Computed properties of CrPb3SeTe3 (R3m)

This crystal was modelled from SnGe3SeTe3 (R3m; itself made from GeTe by substitution) by replacing Ge by Pb, then replacing Sn by Cr.

How was it computed?
The geometry is from r2SCAN (our DFT code, 500 eV cutoff) under symmetry constraints. Values from PBEsol (our DFT code) and the machine-learned potential SevenNet-l3i5 follow a separate relaxation.

Computing times, on virtual CPUs of a shared AMD EPYC server
Method | k-points | One run
r2SCAN (our DFT code) | 9×9×9 | 1.8 min on 6 CPUs
r2SCAN (VASP) | 9×9×9 | not given
PBEsol (our DFT code) | 9×9×9 | 2.2 min on 2 CPUs
r2SCAN+rVV10 (our DFT code) | 9×9×9 | 2.6 min on 4 CPUs
HSE06 (VASP) | 5×5×5 | not given
SevenNet-l3i5 | n/a | under 1 s on 1 CPU
PBEsol+DMFT (w2dynamics) | 10×10×10 | not given
One run is the wall time to compute the 8-atom cell from scratch, at fixed geometry with those k-points, plus any analysis of its bands, orbitals and charges, which differs between methods. DMFT's k-points and times are for primitive cells, which can have fewer atoms, and one run covers its bands and all the iterations of its loop.

The density of states is a broadened average over interpolated bands, and can be 20% or more from the value at the Fermi level itself. Bulk CrPb3SeTe3 was computed with parallel spins. At its relaxed geometry under PBEsol, the lower of two antiparallel starts ends about 20 meV per magnetic atom higher, and no other order was tried. A review of the runs doubts the band gap from HSE06 (VASP), as the run may have ended in a false, metastable or unconverged electronic or spin state.

What does the calculation predict?
Property | r2SCAN | PBEsol | SevenNet-l3i5
Formation energy (eV/atom) | −0.459 | −0.250 | −0.348
Spin moment per atom (μB) | 0.50 | 0.50 | n/a
Volume per atom (Å³) | 30.42 | 28.96 | 30.81
Bulk modulus (GPa) | n/a | n/a | 40
Density of states at E_F (states/eV per atom) | 0.43 | 0.38 | n/a

It has no band gap in r2SCAN. The hybrid HSE06 in our DFT code has no result, as its electronic state failed the program's own checks. Dynamical mean-field theory (PBEsol+DMFT in w2dynamics; U = 4.5 eV and J = 0.7 eV on Cr d; a static U of 3 eV on Se p and 2 eV on Te p) describes the paramagnet at 600 K. Such results depend on U and J, and some true Mott insulators stay metals. The paramagnet is a bad metal, in which d electrons of Cr scatter too strongly to form quasiparticles, so it has no mass enhancement. It has unscreened d moments of up to 4.2 μB.

What is known of its stability?
At 0 K, SevenNet-l3i5 finds no imaginary vibration in a supercell of 32 atoms.

Where are the atoms?
The crystal is trigonal (R3m). Its primitive cell in extended XYZ format, in Å:
8
Lattice="-4.3819 0 0 2.1909 -3.7948 0 2.1909 1.2649 14.6375" pbc="T T T"
Pb 0 -2.53 14.483
Pb 2.191 -1.265 7.36
Pb 0 -2.53 3.834
Se 0 0 5.606
Cr 0 0 10.923
Te 2.191 -1.265 12.391
Te 0 -2.53 9.451
Te -2.191 -1.265 1.821